S3Cl2 (P21/c)

S3Cl2 was derived from Te3Cl2 (P21/c) by replacing Te by S.

How was it computed?
The geometry is from r2SCAN+D3(BJ) (VASP, 450 eV cutoff) under symmetry constraints. Single-point runs followed with the hybrid HSE06@PBE (GPAW). Values from PBE+D3(BJ) (VASP) follow a separate relaxation.

Computing times, on virtual CPUs of a shared server
Method | k-points | One run
r2SCAN+D3(BJ) (VASP) | 4×3×3 | not given
r2SCAN+D3(BJ) (GPAW) | 4×3×3 | 10 min on 8 CPUs
PBE+D3(BJ) (VASP) | 4×3×3 | not given
HSE06@PBE (GPAW) | 2×2×2 | 3 min on 4 CPUs
One run is the wall time to compute the 20-atom cell from scratch, at fixed geometry with those k-points, plus any analysis of its bands, orbitals and charges, which differs between methods.

In a related crystal, the harmonic-mean electron mass still moved on a denser k-mesh. The formation energy's elemental references include the S8 molecule.

Where are the atoms?
data_S3Cl2
_symmetry_space_group_name_H-M 'P21/c'
_symmetry_Int_Tables_number 14
_cell_length_a 6.812
_cell_length_b 7.459
_cell_length_c 10.462
_cell_angle_alpha 90
_cell_angle_beta 118.33
_cell_angle_gamma 90
loop_
_atom_site_label
_atom_site_fract_x
_atom_site_fract_y
_atom_site_fract_z
Cl1 0.2563 0.0174 0.1728
Cl2 0.7565 0.4616 0.0171
S1 0.2297 0.3621 0.3243
S2 0.7682 0.1176 0.1781
S3 0.0013 0.2437 0.101

What does the calculation predict?
Method | Band gap (eV) | Formation energy (eV/atom) | Volume per atom (Å³) | Harmonic-mean electron mass (m_e)
r2SCAN+D3(BJ) | 1.98 | −0.187 | 23.39 | 0.939
HSE06@PBE | 2.72 | n/a | n/a | n/a
PBE+D3(BJ) | 1.74 | −0.203 | 23.60 | 0.921

In r2SCAN+D3(BJ) the gap is indirect; the valence edge is mainly Cl p and S p; the conduction edge is mainly S p.

What is known of its stability?
At 0 K, the machine-learned potential SevenNet-l3i5+D3(BJ) finds no imaginary vibration in a supercell of 80 atoms.